Crystal record: NaLi5Br2I4 (Cmmm)

NaLi5Br2I4 was modelled from Na3BrI2 (I4/mmm) by replacing 83.3% of the Na by Li in an ordered pattern.

r2SCAN: meta-GGA DFT (our DFT code), gave the structure
G0W0@r2SCAN: many-body GW (VASP), at the r2SCAN geometry
PBEsol: plane-wave DFT (our DFT code), relaxed for itself

Computing times, on virtual CPUs of a shared AMD EPYC server
Method | k-points | One run
r2SCAN (our DFT code) | 4×4×4 | 43 s on 1 CPU
PBEsol (our DFT code) | 4×4×4 | 24 s on 1 CPU
r2SCAN+D3(BJ) (our DFT code) | 4×4×4 | 37 s on 2 CPUs
HSE06 (VASP) | 2×2×2 | not given
G0W0@r2SCAN (VASP) | 3×3×3 | not given
evGW0@PBEsol (VASP) | 2×2×2 | not given
One run is the wall time to compute the 12-atom cell from scratch, at fixed geometry with those k-points, plus any analysis of its bands, orbitals and charges, which differs between methods.

The G0W0@r2SCAN gap is rough, as its basis and k-mesh aren't fully converged. Spin-orbit coupling is left out of the properties listed below, though the crystal holds I. The formation energy's elemental references include the Br2 molecule and the I2 molecule.

The crystal is orthorhombic, Cmmm (No. 65), with a = 5.920 Å, b = 18.052 Å, c = 5.907 Å. Its sites are Li 2a (0, 0, 0), 4i (0, 0.3502, 0), 4j (0, 0.1529, 1/2); Na 2c (0, 1/2, 1/2); Br 2b (0, 1/2, 0), 2d (0, 0, 1/2); I 4i (0, 0.1597, 0), 4j (0, 0.3298, 1/2). Na has 4 Br at 2.95 to 2.96 and 2 I at 3.07 Å.

At 0 K, r2SCAN finds it unstable, with imaginary vibration at the zone centre (down to 90i cm⁻¹).

Band gap (eV): r2SCAN gives 4.91, G0W0@r2SCAN gives 6.34, PBEsol gives 4.11
Formation energy (eV/atom): r2SCAN gives −1.600, PBEsol gives −1.464
Volume per atom (Å³): r2SCAN gives 26.30, PBEsol gives 24.99
Bulk modulus (GPa): PBEsol gives 22
Harmonic-mean electron mass (m_e): r2SCAN gives 0.330, PBEsol gives 0.307
Harmonic-mean hole mass (m_e): r2SCAN gives 0.96

In r2SCAN the valence edge is mainly I p. The self-consistent evGW0@PBEsol in the program VASP gives a band gap of 5.96 eV.